Computed properties of YLuP (P4/nmm)

YLuP was built from YScSb (P4/nmm) by replacing Sc by Lu, then replacing Sb by P.

r2SCAN: meta-GGA DFT (VASP), gave the structure
PBEsol: plane-wave DFT (VASP), relaxed for itself
PET-OMAD-S: machine-learned potential, relaxed for itself

Computing times, on virtual CPUs of a shared Intel Xeon server
Method | k-points | One run
r2SCAN (VASP) | 8×8×4 | 3.4 min on 2 CPUs
PBEsol (VASP) | 8×8×4 | 2.3 min on 1 CPU
v2-sregTM (VASP) | 8×8×4 | 5.1 min on 1 CPU
PET-OMAD-S | n/a | under 1 s on 1 CPU
One run is the wall time to compute the 6-atom cell from scratch, at fixed geometry with those k-points, plus any analysis of its bands, orbitals and charges, which differs between methods.

The formation energy's elemental references include orthorhombic P. The density of states is a broadened average over interpolated bands, and can be 20% or more from the value at the Fermi level itself.

Property | r2SCAN | PBEsol | PET-OMAD-S
Formation energy (eV/atom) | −1.083 | −1.008 | −0.976
Volume per atom (Å³) | 22.40 | 21.63 | 21.50
Bulk modulus (GPa) | n/a | n/a | 80
Density of states at E_F (states/eV per atom) | 0.61 | 0.67 | n/a

It has no band gap in r2SCAN, and the states at the Fermi level are mainly Lu d and Y d.

At 0 K, PET-OMAD-S finds it unstable, with imaginary vibration in a supercell of 24 atoms (down to 36i cm⁻¹).

The crystal is tetragonal (P4/nmm). Its primitive cell in fractional coordinates:
a, b, c = 4.14, 4.14, 7.841 Å; α, β, γ = 90°, 90°, 90°
Lu 0 0 0
Lu 0.5 0.5 0
Y 0.5 0 0.358
Y 0 0.5 0.642
P 0.5 0 0.7278
P 0 0.5 0.2722